YbAs2O4Br (P4/mmm)

This crystal was derived from YbBi2O4Br (P4/mmm) by replacing Bi by As.

We optimised the atoms and lattice with plane-wave r2SCAN in VASP, keeping the symmetry. For comparison we relaxed it with PBEsol (VASP) and the machine-learned potential MACE-MPA-0.

Computing times, on virtual CPUs of a shared Intel Xeon server
Method | k-points | One run
r2SCAN (VASP) | 9×9×4 | 3.8 min on 1 CPU
PBEsol (VASP) | 9×9×4 | 83 s on 1 CPU
TASK (VASP) | 9×9×4 | 3 min on 1 CPU
r2SCAN+rVV10 (VASP) | 9×9×4 | 4.4 min on 1 CPU
MACE-MPA-0 | n/a | under 1 s on 1 CPU
One run is the wall time to compute the 8-atom cell from scratch, at fixed geometry with those k-points, plus any analysis of its bands, orbitals and charges, which differs between methods.

A machine-learned potential finds that this structure, once disturbed, distorts and gains at least 160 meV per atom. The formation energy's elemental references include the Br2 molecule. r2SCAN: The 4f electrons are frozen in the core as in Yb2+, so there are no 4f levels or moments. PBEsol: The 4f electrons are frozen in the core as in Yb2+, so there are no 4f levels or moments. r2SCAN (VASP): With the Yb_2 pseudopotential, volumes can be far from those in all-electron runs with the same functional: YbO's is 5% smaller and YbF2's over 10% smaller, while YbS's is 4% larger. PBEsol (VASP): With the Yb_2 pseudopotential, volumes can be far from those in all-electron runs with the same functional: YbO's is 5% smaller and YbF2's over 10% smaller, while YbS's is 4% larger. The density of states is a broadened average over interpolated bands, and can be 20% or more from the value at the Fermi level itself.

The crystal is tetragonal (P4/mmm). Its primitive cell in fractional coordinates:
a, b, c = 3.55, 3.55, 8.94 Å; α, β, γ = 90°, 90°, 90°
O 0 0.5 0.1666
O 0 0.5 0.8334
O 0.5 0 0.1666
O 0.5 0 0.8334
Br 0 0 0.5
Yb 0 0 0
As 0.5 0.5 0.2569
As 0.5 0.5 0.7431

Property | Method and value
Formation energy (eV/atom) | r2SCAN gives −1.641, PBEsol gives −1.616, MACE-MPA-0 gives −1.624
Volume per atom (Å³) | r2SCAN gives 14.09, PBEsol gives 13.71, MACE-MPA-0 gives 14.98
Density of states at E_F (states/eV per atom) | r2SCAN gives 0.39, PBEsol gives 0.39
Highest phonon at Γ (cm⁻¹) | PBEsol gives 523, MACE-MPA-0 gives 564

It has no band gap in r2SCAN, and the states at the Fermi level are mainly O p and Br p. The hybrid HSE06 in the program VASP has no result, as it failed a test of convergence.

At 0 K, r2SCAN finds a vibration that is very soft or unstable.